Relaxed structures: PbCd3S3Se

Hydrostatic pressure was applied to PbCd3S3Se. The atoms and the lattice relaxed at each pressure.

PbCd3S3Se (R3m), unstable to distortion according to a learned potential, relaxed in PBEsol (VASP):
{"group": "R3m", "cell": {"a": 4.209, "c": 43.54}, "sites": [["Cd", "3a", 0, 0, 0.2492], ["Cd", "3a", 0, 0, 0.5069], ["Cd", "3a", 0, 0, 0.9912], ["Pb", "3a", 0, 0, 0.7512], ["S", "3a", 0, 0, 0.1903], ["S", "3a", 0, 0, 0.4481], ["S", "3a", 0, 0, 0.9327], ["Se", "3a", 0, 0, 0.6804]]}

PbCd3S3Se (R3m), unstable to distortion according to a learned potential, relaxed in r2SCAN (VASP):
{"group": "R3m", "cell": {"a": 4.243, "c": 43.961}, "sites": [["Cd", "3a", 0, 0, 0.2492], ["Cd", "3a", 0, 0, 0.507], ["Cd", "3a", 0, 0, 0.9912], ["Pb", "3a", 0, 0, 0.7513], ["S", "3a", 0, 0, 0.1904], ["S", "3a", 0, 0, 0.4481], ["S", "3a", 0, 0, 0.9327], ["Se", "3a", 0, 0, 0.6801]]}

PbCd3S3Se (R3m), unstable to distortion according to a learned potential, relaxed in N12 (VASP):
{"group": "R3m", "cell": {"a": 4.216, "c": 43.568}, "sites": [["Cd", "3a", 0, 0, 0.2492], ["Cd", "3a", 0, 0, 0.5068], ["Cd", "3a", 0, 0, 0.9913], ["Pb", "3a", 0, 0, 0.7515], ["S", "3a", 0, 0, 0.1903], ["S", "3a", 0, 0, 0.448], ["S", "3a", 0, 0, 0.9327], ["Se", "3a", 0, 0, 0.6803]]}

PbCd3S3Se (R3m), at 2 GPa, relaxed in HSE06 (VASP):
{"group": "R3m", "cell": {"a": 4.197, "c": 43.496}, "sites": [["Cd", "3a", 0, 0, 0.2492], ["Cd", "3a", 0, 0, 0.5068], ["Cd", "3a", 0, 0, 0.9913], ["Pb", "3a", 0, 0, 0.7511], ["S", "3a", 0, 0, 0.1903], ["S", "3a", 0, 0, 0.448], ["S", "3a", 0, 0, 0.9328], ["Se", "3a", 0, 0, 0.6805]]}

PbCd3S3Se (R3m), at 2 GPa, relaxed in PBEsol (VASP):
{"group": "R3m", "cell": {"a": 4.152, "c": 43.143}, "sites": [["Cd", "3a", 0, 0, 0.0089], ["Cd", "3a", 0, 0, 0.4932], ["Cd", "3a", 0, 0, 0.7509], ["Pb", "3a", 0, 0, 0.2492], ["S", "3a", 0, 0, 0.0672], ["S", "3a", 0, 0, 0.5517], ["S", "3a", 0, 0, 0.8096], ["Se", "3a", 0, 0, 0.3193]]}

PbCd3S3Se (R3m), at 2 GPa, relaxed in r2SCAN (VASP):
{"group": "R3m", "cell": {"a": 4.185, "c": 43.535}, "sites": [["Cd", "3a", 0, 0, 0.2491], ["Cd", "3a", 0, 0, 0.5069], ["Cd", "3a", 0, 0, 0.9911], ["Pb", "3a", 0, 0, 0.7509], ["S", "3a", 0, 0, 0.1904], ["S", "3a", 0, 0, 0.4483], ["S", "3a", 0, 0, 0.9328], ["Se", "3a", 0, 0, 0.6805]]}

PbCd3S3Se (R3m), at 2 GPa, relaxed in N12 (VASP):
{"group": "R3m", "cell": {"a": 4.159, "c": 43.111}, "sites": [["Cd", "3a", 0, 0, 0.2492], ["Cd", "3a", 0, 0, 0.5067], ["Cd", "3a", 0, 0, 0.9912], ["Pb", "3a", 0, 0, 0.7511], ["S", "3a", 0, 0, 0.1904], ["S", "3a", 0, 0, 0.4481], ["S", "3a", 0, 0, 0.9328], ["Se", "3a", 0, 0, 0.6806]]}

PbCd3S3Se (R3m), at 4 GPa, relaxed in HSE06 (VASP):
{"group": "R3m", "cell": {"a": 4.144, "c": 43.155}, "sites": [["Cd", "3a", 0, 0, 0.0088], ["Cd", "3a", 0, 0, 0.4933], ["Cd", "3a", 0, 0, 0.7509], ["Pb", "3a", 0, 0, 0.2492], ["S", "3a", 0, 0, 0.0671], ["S", "3a", 0, 0, 0.5519], ["S", "3a", 0, 0, 0.8096], ["Se", "3a", 0, 0, 0.3192]]}

PbCd3S3Se (R3m), at 4 GPa, relaxed in PBEsol (VASP):
{"group": "R3m", "cell": {"a": 4.101, "c": 42.853}, "sites": [["Cd", "3a", 0, 0, 0.249], ["Cd", "3a", 0, 0, 0.5067], ["Cd", "3a", 0, 0, 0.9909], ["Pb", "3a", 0, 0, 0.7505], ["S", "3a", 0, 0, 0.1905], ["S", "3a", 0, 0, 0.4484], ["S", "3a", 0, 0, 0.9329], ["Se", "3a", 0, 0, 0.681]]}

PbCd3S3Se (R3m), at 4 GPa, relaxed in r2SCAN (VASP):
{"group": "R3m", "cell": {"a": 4.134, "c": 43.229}, "sites": [["Cd", "3a", 0, 0, 0.249], ["Cd", "3a", 0, 0, 0.5068], ["Cd", "3a", 0, 0, 0.991], ["Pb", "3a", 0, 0, 0.7506], ["S", "3a", 0, 0, 0.1906], ["S", "3a", 0, 0, 0.4484], ["S", "3a", 0, 0, 0.9329], ["Se", "3a", 0, 0, 0.6808]]}

PbCd3S3Se (R3m), at 4 GPa, relaxed in N12 (VASP):
{"group": "R3m", "cell": {"a": 4.108, "c": 42.769}, "sites": [["Cd", "3a", 0, 0, 0.0089], ["Cd", "3a", 0, 0, 0.4933], ["Cd", "3a", 0, 0, 0.7509], ["Pb", "3a", 0, 0, 0.2492], ["S", "3a", 0, 0, 0.0672], ["S", "3a", 0, 0, 0.5517], ["S", "3a", 0, 0, 0.8095], ["Se", "3a", 0, 0, 0.3192]]}

PbCd3S3Se (R3m), at 6 GPa, relaxed in HSE06 (VASP):
{"group": "R3m", "cell": {"a": 4.097, "c": 42.912}, "sites": [["Cd", "3a", 0, 0, 0.249], ["Cd", "3a", 0, 0, 0.5066], ["Cd", "3a", 0, 0, 0.991], ["Pb", "3a", 0, 0, 0.7505], ["S", "3a", 0, 0, 0.1906], ["S", "3a", 0, 0, 0.4483], ["S", "3a", 0, 0, 0.933], ["Se", "3a", 0, 0, 0.6811]]}

PbCd3S3Se (R3m), at 6 GPa, relaxed in PBEsol (VASP):
{"group": "R3m", "cell": {"a": 4.053, "c": 42.658}, "sites": [["Cd", "3a", 0, 0, 0.2489], ["Cd", "3a", 0, 0, 0.5065], ["Cd", "3a", 0, 0, 0.9908], ["Pb", "3a", 0, 0, 0.7502], ["S", "3a", 0, 0, 0.1907], ["S", "3a", 0, 0, 0.4486], ["S", "3a", 0, 0, 0.9331], ["Se", "3a", 0, 0, 0.6813]]}

PbCd3S3Se (R3m), at 6 GPa, relaxed in r2SCAN (VASP):
{"group": "R3m", "cell": {"a": 4.086, "c": 43.009}, "sites": [["Cd", "3a", 0, 0, 0.0091], ["Cd", "3a", 0, 0, 0.4934], ["Cd", "3a", 0, 0, 0.7511], ["Pb", "3a", 0, 0, 0.2497], ["S", "3a", 0, 0, 0.067], ["S", "3a", 0, 0, 0.5515], ["S", "3a", 0, 0, 0.8093], ["Se", "3a", 0, 0, 0.3189]]}

PbCd3S3Se (R3m), at 6 GPa, relaxed in N12 (VASP):
{"group": "R3m", "cell": {"a": 4.062, "c": 42.516}, "sites": [["Cd", "3a", 0, 0, 0.249], ["Cd", "3a", 0, 0, 0.5066], ["Cd", "3a", 0, 0, 0.9909], ["Pb", "3a", 0, 0, 0.7505], ["S", "3a", 0, 0, 0.1906], ["S", "3a", 0, 0, 0.4484], ["S", "3a", 0, 0, 0.9329], ["Se", "3a", 0, 0, 0.6811]]}
